Crystal record: Ba2SrO3 (P-3m1)

The starting structure is that of BaO (Fm-3m), with 1/3 of the Ba replaced by Sr in one ordered arrangement.

Method
PBE: plane-wave DFT (VASP), gave the structure
G0W0@PBE: many-body GW (VASP), at the PBE geometry
SevenNet-l3i5: machine-learned potential, relaxed for itself
TPSS: meta-GGA DFT (Quantum ESPRESSO), at the PBE geometry

The G0W0@PBE gap is rough, as its k-mesh is coarse. A static permittivity above about 25 can be sensitive to the pseudopotential for Ba. Programs then differ by 10 to 40%, and two that agree can share an error.

Properties
Property | Method and value
Band gap (eV) | PBE gives 2.43, G0W0@PBE gives 3.79, TPSS gives 2.62
Formation energy (eV/atom) | PBE gives −2.544, SevenNet-l3i5 gives −2.560
Volume per atom (Å³) | PBE gives 20.58, SevenNet-l3i5 gives 20.55
Mean static permittivity | PBE gives 42.3
Bulk modulus (GPa) | PBE gives 72, SevenNet-l3i5 gives 73
Harmonic-mean electron mass (m_e) | PBE gives 0.505, TPSS gives 0.528
Harmonic-mean hole mass (m_e) | PBE gives 1.08, TPSS gives 1.60

In PBE the gap is direct; the valence edge is mainly O p; the conduction edge is mainly Ba d. In GPAW, PBE gives a harmonic-mean hole mass of 1.28 m_e.

Stability
At 0 K, PBE finds no imaginary vibration at the zone centre.

Structure
The crystal is trigonal, P-3m1 (No. 164), with a = 3.871 Å, c = 9.515 Å. Its sites are O 2d (2/3, 1/3, 0.347), 1a (0, 0, 0); Sr 1b (0, 0, 1/2); Ba 2d (1/3, 2/3, 0.173). Ba has 6 O at 2.78 Å; Sr has 6 O at 2.67 Å.

Computing times, on virtual CPUs of a shared server
Method | k-points | One run
PBE (VASP) | 8×8×3 | not given
TPSS (Quantum ESPRESSO) | 8×8×3 | 9.2 min on 2 CPUs
HSE06@PBE (GPAW) | 4×4×2 | not given
G0W0@PBE (VASP) | 4×4×1 | not given
SevenNet-l3i5 | n/a | under 1 s on 1 CPU
One run is the wall time to compute the 6-atom cell from scratch, at fixed geometry with those k-points, plus any analysis of its bands, orbitals and charges, which differs between methods.